Crystal record: NbTiO4 (P4/mmm)

NbTiO4 was derived from HfZrO4 (P4/mmm; itself made from ZrO2 by substitution) by replacing Hf by Nb, then replacing Zr by Ti.

How was it computed?
The geometry is from PBEsol (Quantum ESPRESSO, 40 Ry cutoff) under symmetry constraints. Single-point runs followed with LAK (VASP). Values from the machine-learned potential MACE-MPA-0 follow a separate relaxation.

Computing times, on virtual CPUs of a shared server
Method | k-points | One run
PBEsol (Quantum ESPRESSO) | 11×11×8 | 2 min on 6 CPUs
LAK (VASP) | 11×11×8 | not given
MACE-MPA-0 | n/a | under 1 s on 1 CPU
One run is the wall time to compute the 6-atom cell from scratch, at fixed geometry with those k-points, plus any analysis of its bands, orbitals and charges, which differs between methods.

A machine-learned potential finds that this structure, once disturbed, distorts and gains at least 17 meV per atom. PBEsol often misses the gap of magnetic compounds like this one. The spins were started parallel, and another order may lie lower.

Where are the atoms?
The crystal is tetragonal (P4/mmm). Its primitive cell in extended XYZ format, in Å:
6
Lattice="0 2.4362 -2.4362 0 2.4362 2.4362 4.8695 0 0" pbc="T T T"
O 1.214 1.218 -1.218
O 3.656 1.218 -1.218
O 3.656 1.218 1.218
O 1.214 1.218 1.218
Ti 0 0 0
Nb 2.435 2.436 0

What does the calculation predict?
Method | Formation energy (eV/atom) | Spin moment per atom (μB) | Volume per atom (Å³) | Bulk modulus (GPa)
PBEsol | −2.716 | 0.16 | 9.63 | n/a
MACE-MPA-0 | −2.698 | n/a | 10.20 | 240
LAK | n/a | 0.17 | n/a | n/a

It has no band gap in PBEsol, and the states at the Fermi level are mainly Ti d and Nb d.

What has been measured?
A sample of this composition has been made, with a cell that fits P42/mnm (quoted by Hiroi, 2015).

What is known of its stability?
At 0 K, MACE-MPA-0 finds it unstable, with imaginary vibration at the zone centre (down to 235i cm⁻¹).